CaCuNiGa2 (I-4m2)

CaCuNiGa2 was built from CaRuNiGa2 (I-4m2) by replacing Ru by Cu.

Method
Structure relaxed by r2SCAN in a DFT program. Relaxed separately: the hybrid HSE06.

Computing times, on virtual CPUs of a shared AMD EPYC server
Method | k-points | One run
r2SCAN | 9×9×9 | 55 s on 1 CPU
r2SCAN+rVV10 | 9×9×9 | 32 s on 1 CPU
HSE06 | 7×7×7 | 43 s on 4 CPUs
HSEsol | 7×7×7 | 42 s on 4 CPUs
One run is the wall time to compute the 5-atom cell from scratch, at fixed geometry with those k-points, plus any analysis of its bands, orbitals and charges, which differs between methods.

The properties listed below are for a state with no moment on Ni. The plasma energy is the unscreened one, from the bands' slopes on the Fermi surface, which was sampled on a fine grid of its own, and not on the k-mesh. It is not the plasmon's energy, which is shifted by transitions between bands. Among metals that have been measured, Drude fits to optical data mostly come within 10% of such values for simple and noble metals. They are up to about 40% lower for transition metals and their compounds, and lower still for strongly correlated ones. The mean over directions is a root mean square. The product ρλ of resistivity and mean free path follows from the Fermi surface alone, which was sampled on a fine grid of its own, and not on the k-mesh. It assumes one mean free path λ for all electrons, and gives neither ρ nor λ by itself. The smaller it is, the less resistivity a thin film's or wire's surfaces add. As a guide to real films it is rough: among metals that have been measured, fits to resistivity against thickness match it for some, and are larger for most, at times tenfold. The mean over directions is a harmonic one. HSE06 tends to make a metal's bands too wide and its moments too large, so a GGA is often nearer to measurement.

Structure
The crystal is tetragonal (I-4m2). Its primitive cell in POSCAR format:
CaCuNiGa2
1.0
0 -4.1641 0
-4.1641 0 0
2.082 -2.082 -4.9467
Ca Ni Ga Cu
1 1 2 1
Direct
0 0 0
0.25 0.25 0.5
0.368 0.632 0.2641
0.632 0.368 0.7359
0.75 0.75 0.5

Properties
Formation energy (eV/atom): r2SCAN gives −0.376, HSE06 gives −0.344
Volume per atom (Å³): r2SCAN gives 17.15, HSE06 gives 17.67
Drude plasma energy (mean over directions), in eV: r2SCAN gives 5.98
Resistivity times mean free path, ρλ (mean over directions), in 10⁻¹⁶ Ω m²: r2SCAN gives 9.7

It has no band gap in r2SCAN. It has none in HSE06 or HSEsol either.

Stability
At 0 K, PBEsol in a DFT program finds no imaginary vibration at the zone centre.